Crystal record: C14H10Ga2Cl4O4 (P-1)

This crystal was derived from C14H10Al2Cl4O4 (P-1) by replacing Al by Ga.

Our DFT code relaxed the cell in r2SCAN+D3(BJ), with our DFT code's soft PAW datasets, plane waves to 500 eV, Gaussian smearing of 0.02 eV. A copy was also relaxed with the hybrid HSE06+D3(BJ) (our DFT code).

Computing times, on virtual CPUs of a shared AMD EPYC server
Method | k-points | One run
r2SCAN+D3(BJ) (our DFT code) | 4×3×3 | 1.8 min on 1 CPU
r2SCAN+D4 (our DFT code) | 4×3×3 | 69 s on 1 CPU
DD-RSH-CAM+SOC (our DFT code) | 2×2×2 | 6 min on 4 CPUs
HSE06+D3(BJ) (our DFT code) | 3×3×3 | 3.1 min on 2 CPUs
One run is the wall time to compute the 34-atom cell from scratch, at fixed geometry with those k-points, plus any analysis of its bands, orbitals and charges, which differs between methods. One run of DD-RSH-CAM+SOC (our DFT code) leaves out the run for its permittivity. Semilocal runs correct the energies, forces and stresses of HSE06+D3(BJ) (our DFT code) for a coarse k-mesh, and a single run's time leaves them out.

An atom moved by 0.8 Å as the cell relaxed, so its bonds may not be those that it was built with. The cell's proportions changed by 35% as it relaxed. The formation energy's elemental references include diamond-cubic C. HSE06+D3(BJ) (our DFT code): In tests on layered crystals, this functional made a layer's own lattice about 1% too small, and put the layers about 3% too close. The HSE06+D3(BJ) k-mesh is coarse, which can put its gap about 0.05 eV off.

The crystal is triclinic, P-1 (No. 2), with a = 7.629 Å, b = 8.357 Å, c = 8.442 Å, α = 113.9°, β = 103.1°, γ = 103.6°. Its sites are H 2i (0.251, 0.010, 0.627), 2i (0.646, 0.647, 0.172), 2i (0.169, 0.477, 0.021), 2i (0.876, 0.261, 0.010), 2i (0.225, 0.082, 0.187); C 2i (0.050, 0.260, 0.405), 2i (0.992, 0.058, 0.290), 2i (0.171, 0.065, 0.713), 2i (0.228, 0.257, 0.825), 2i (0.122, 0.327, 0.932), 2i (0.041, 0.794, 0.073), 2i (0.099, 0.986, 0.183); O 2i (0.039, 0.671, 0.489), 2i (0.196, 0.369, 0.400); Ga 2i (0.274, 0.632, 0.537); Cl 2i (0.569, 0.258, 0.599), 2i (0.591, 0.263, 0.172).

Method | Band gap (eV) | Formation energy (eV/atom) | Volume per atom (Å³) | Highest TO phonon at Γ (cm⁻¹)
r2SCAN+D3(BJ) | 3.29 | −0.543 | 13.12 | 3206
HSE06+D3(BJ) | 4.13 | −0.497 | 13.25 | n/a

In r2SCAN+D3(BJ) the valence edge is mainly C p; the conduction edge is mainly C p. The hybrid DD-RSH-CAM+SOC in our DFT code disagrees on the band gap, giving 5.76 eV. Local-orbital LDA in the program CP2K has no result, as its relaxation didn't settle in 14 steps. The machine-learned potential MACE-MPA-0+D3(BJ) has no result, as it relaxes the parent to another structure.

At 0 K, r2SCAN+D3(BJ) finds no imaginary vibration at the zone centre, though rVV10 in our DFT code finds almost no stiffness against one strain.